Relaxed structures: Ti2C

In Ti2C, one Ti atom in 16 was replaced by Zn or Ga. All runs used one cell of 24 atoms, in which the atoms and the lattice relaxed.

Zn substituting for Ti in Ti2C (I41/amd), 1 in 16, relaxed in r2SCAN (VASP):
24
Lattice="0 4.3121 -4.3121 -0.0094 4.3021 4.3021 8.5912 -0.0094 -0.0094" pbc="T T T"
C 1.071 3.227 -1.085
Ti 3.179 3.178 -1.134
Ti 7.563 3.25 -1.062
C 7.508 5.339 -1.092
Ti 5.435 5.453 -1.14
Ti 1.007 5.333 -1.042
Ti 3.262 1.019 1.019
C 7.508 3.22 1.027
Ti 1.007 3.27 1.021
Ti 7.542 5.32 1.008
Ti 5.32 7.574 1.003
C 5.383 1.067 1.067
Ti 7.475 1.129 1.129
Ti 5.435 3.172 1.14
C 1.041 5.377 1.065
Ti 3.15 5.425 1.113
Ti 1.1 7.48 1.111
C 3.213 7.526 1.061
C 5.331 3.221 3.221
Ti 1.1 5.423 3.168
C 3.213 5.373 3.214
Ti 3.235 3.27 3.27
Zn 7.556 3.267 3.267
Ti 5.32 5.315 3.262

Ga substituting for Ti in Ti2C (I41/amd), 1 in 16, relaxed in r2SCAN (VASP):
24
Lattice="0 4.3079 -4.3079 -0.0082 4.3012 4.3012 8.5921 -0.0082 -0.0082" pbc="T T T"
C 1.066 3.22 -1.088
Ti 3.171 3.174 -1.134
Ti 5.436 5.446 -1.14
C 7.512 5.359 -1.088
Ti 7.56 3.259 -1.049
Ti 1.011 5.326 -1.042
Ti 3.263 1.017 1.017
Ti 1.011 3.266 1.018
Ti 7.543 5.321 1.013
Ti 5.319 7.57 1.013
C 5.376 1.065 1.065
Ti 7.475 1.125 1.125
Ti 5.436 3.168 1.138
C 7.512 3.22 1.051
C 1.043 5.371 1.063
Ti 3.15 5.42 1.112
Ti 1.099 7.474 1.108
C 3.211 7.519 1.062
C 5.353 3.223 3.223
Ti 1.099 5.416 3.166
C 3.211 5.37 3.211
Ti 3.249 3.268 3.268
Ga 7.558 3.272 3.272
Ti 5.319 5.321 3.262
